MnFeNiGa (F-43m)

The starting structure is a calculated one from the Open Quantum Materials Database.

How was it computed?
The geometry is from PBEsol (our DFT code, 420 eV cutoff) under symmetry constraints. Single-point runs followed with the hybrid HSE06 (our DFT code).

Computing times, on virtual CPUs of a shared AMD EPYC server
Method | k-points | One run
PBEsol (our DFT code) | 10×10×10 | 28 s on 1 CPU
r2SCAN (VASP) | 10×10×10 | not given
TM (VASP) | 10×10×10 | not given
HSE06 (our DFT code) | 10×10×10 | 93 s on 8 CPUs
HISS (our DFT code) | 10×10×10 | 64 s on 8 CPUs
PBEsol+DMFT (w2dynamics) | 10×10×10 | not given
One run is the wall time to compute the 4-atom cell from scratch, at fixed geometry with those k-points, plus any analysis of its bands, orbitals and charges, which differs between methods. DMFT's k-points and times are for primitive cells, which can have fewer atoms, and one run covers its bands and all the iterations of its loop.

The formation energy's elemental references include antiferromagnetic fcc Mn. HSE06 tends to make a metal's bands too wide and its moments too large, so a GGA is often nearer to measurement. Bulk MnFeNiGa was computed with parallel spins. At its relaxed geometry under PBEsol, the lower of two antiparallel starts ends about 40 meV per magnetic atom higher, and no other order was tried.

Where are the atoms?
data_MnFeNiGa
_symmetry_space_group_name_H-M 'F-43m'
_symmetry_Int_Tables_number 216
_cell_length_a 5.666
_cell_length_b 5.666
_cell_length_c 5.666
_cell_angle_alpha 90
_cell_angle_beta 90
_cell_angle_gamma 90
loop_
_atom_site_label
_atom_site_fract_x
_atom_site_fract_y
_atom_site_fract_z
Mn1 0 0 0
Fe1 0.25 0.25 0.25
Ni1 0.25 0.25 0.75
Ga1 0 0 0.5

What does the calculation predict?
Method | Formation energy (eV/atom) | Spin moment per atom (μB) | Volume per atom (Å³) | Bulk modulus (GPa)
PBEsol | −0.178 | 1.00 | 11.37 | 209
HSE06 | n/a | 1.56 | n/a | n/a

It has no band gap in PBEsol, and the states at the Fermi level are mainly Fe d and Mn d. It has none in HSE06 or HISS either. Dynamical mean-field theory (PBEsol+DMFT in w2dynamics; U = 6.6 eV and J = 0.82 eV on Fe d; U = 6 eV and J = 0.76 eV on Mn d; U = 8.5 eV and J = 0.93 eV on Ni d) describes the paramagnet at 600 K. Such results depend on U and J. The paramagnet is a bad metal, in which d electrons of Mn scatter too strongly to form quasiparticles, so it has no mass enhancement. It has unscreened d moments of up to 3.1 μB.

What has been measured?
The measured lattice constant a is 5.799 Å (Alijani Zamani, 2011), while PBEsol gives 5.666 Å. The measured volume per atom is 12.19 Å³ at 295 K (Alijani Zamani, 2011), while PBEsol gives 11.37 Å³. The measured saturation moment per atom is 0.8625 μB at 5 K (Alijani Zamani, 2011; it includes the orbital moment), while PBEsol gives 1.00 μB.

What is known of its stability?
At 0 K, PBEsol finds no imaginary vibration at the zone centre.